Tetragonal FeNi12Ag3 from first principles

This crystal was derived from CoNi12Cu3 (P4/mmm) by replacing Cu by Ag, then replacing Co by Fe.

How was it computed?
PBEsol: plane-wave DFT (our DFT code), gave the structure
HSE06: hybrid DFT (our DFT code), at the PBEsol geometry
PET-OMat-S: machine-learned potential, relaxed for itself

Computing times, on virtual CPUs of a shared AMD EPYC server
Method | k-points | One run
PBEsol (our DFT code) | 8×8×2 | 1.7 min on 1 CPU
r2SCAN (VASP) | 8×8×2 | not given
HSE06 (our DFT code) | 8×8×2 | 2.7 min on 16 CPUs
HSE12s (our DFT code) | 8×8×2 | 2.2 min on 16 CPUs
PET-OMat-S | n/a | under 1 s on 1 CPU
PBEsol+DMFT (w2dynamics) | 10×10×2 | not given
One run is the wall time to compute the 16-atom cell from scratch, at fixed geometry with those k-points, plus any analysis of its bands, orbitals and charges, which differs between methods. DMFT's k-points and times are for primitive cells, which can have fewer atoms, and one run covers its bands and all the iterations of its loop.

HSE06 tends to make a metal's bands too wide and its moments too large, so a GGA is often nearer to measurement. The spins were started parallel, and another order may lie lower.

Where are the atoms?
data_FeNi12Ag3
_symmetry_space_group_name_H-M 'P4/mmm'
_symmetry_Int_Tables_number 123
_cell_length_a 3.594
_cell_length_b 3.594
_cell_length_c 14.338
_cell_angle_alpha 90
_cell_angle_beta 90
_cell_angle_gamma 90
loop_
_atom_site_label
_atom_site_fract_x
_atom_site_fract_y
_atom_site_fract_z
Fe1 0 0 0
Ni1 0.5 0.5 0
Ni2 0.5 0.5 0.5
Ni3 0.5 0.5 0.2448
Ni4 0 0.5 0.115
Ni5 0 0.5 0.3723
Ag1 0 0 0.5
Ag2 0 0 0.2443

What does the calculation predict?
Property | Method and value
Formation energy (eV/atom) | PBEsol gives 0.150, PET-OMat-S gives 0.145
Spin moment per atom (μB) | PBEsol gives 0.55, HSE06 gives 0.75
Volume per atom (Å³) | PBEsol gives 11.58, PET-OMat-S gives 12.06
Bulk modulus (GPa) | PBEsol gives 199, PET-OMat-S gives 170

It has no band gap in PBEsol, and the states at the Fermi level are mainly Ni d. It has none in HSE06 or HSE12s either. The hybrid HSE12s in our DFT code disagrees on the spin moment per atom, giving 0.96 μB. Dynamical mean-field theory (PBEsol+DMFT in w2dynamics; U = 6.6 eV and J = 0.82 eV on Fe d; U = 8.5 eV and J = 0.93 eV on Ni d) describes the paramagnet at 600 K. Such results depend on U and J. The paramagnet is a metal whose carriers scatter off the localised d electrons of Fe, so no mass enhancement is given. It has unscreened d moments of up to 2.4 μB.

What is known of its stability?
At 0 K, PBEsol finds no imaginary vibration at the zone centre. In PBEsol it is unstable against its elements.